Relaxed structures: Zn2BiSbO6

In Zn2BiSbO6, every Zn atom was replaced by Co, Cd or Hg. Each began in the structure of Zn2BiSbO6, and the atoms and the lattice relaxed within its symmetry.

Zn2BiSbO6 (R-3), relaxed in PBEsol (VASP):
{"group": "R-3", "cell": {"a": 5.331, "c": 16.038}, "sites": [["Bi", "3b", 0, 0, 0.5], ["O", "18f", 0.0073, 0.3593, 0.7344], ["Sb", "3a", 0, 0, 0], ["Zn", "6c", 0, 0, 0.3022]]}

Co2BiSbO6 (R-3), spin-polarized, relaxed in PBEsol (VASP):
{"group": "R-3", "cell": {"a": 5.262, "c": 16.306}, "sites": [["Bi", "3b", 0, 0, 0.5], ["Co", "6c", 0, 0, 0.3193], ["O", "18f", 0.0028, 0.35, 0.7327], ["Sb", "3a", 0, 0, 0]]}

Cd2BiSbO6 (R-3), relaxed in PBEsol (VASP):
{"group": "R-3", "cell": {"a": 5.616, "c": 15.683}, "sites": [["Bi", "3b", 0, 0, 0.5], ["Cd", "6c", 0, 0, 0.2901], ["O", "18f", 0.0133, 0.3911, 0.7373], ["Sb", "3a", 0, 0, 0]]}

Hg2BiSbO6 (R-3), relaxed in PBEsol (VASP):
{"group": "R-3", "cell": {"a": 5.78, "c": 14.507}, "sites": [["Bi", "3b", 0, 0, 0.5], ["Hg", "6c", 0, 0, 0.2492], ["O", "18f", 0.029, 0.2977, 0.08], ["Sb", "3a", 0, 0, 0]]}

Cd2BiSbO6 (R-3), held on the lattice of Zn2BiSbO6, relaxed in r2SCAN (VASP):
{"group": "R-3", "cell": {"a": 5.332, "c": 16.03}, "sites": [["Bi", "3b", 0, 0, 0.5], ["Cd", "6c", 0, 0, 0.2884], ["O", "18f", 0.0098, 0.3978, 0.7373], ["Sb", "3a", 0, 0, 0]]}

Cd2BiSbO6 (R-3), held on the lattice of Zn2BiSbO6, relaxed in PBEsol (VASP):
{"group": "R-3", "cell": {"a": 5.331, "c": 16.038}, "sites": [["Bi", "3a", 0, 0, 0], ["Cd", "6c", 0, 0, 0.2098], ["O", "18f", 0.0086, 0.6136, 0.2378], ["Sb", "3b", 0, 0, 0.5]]}
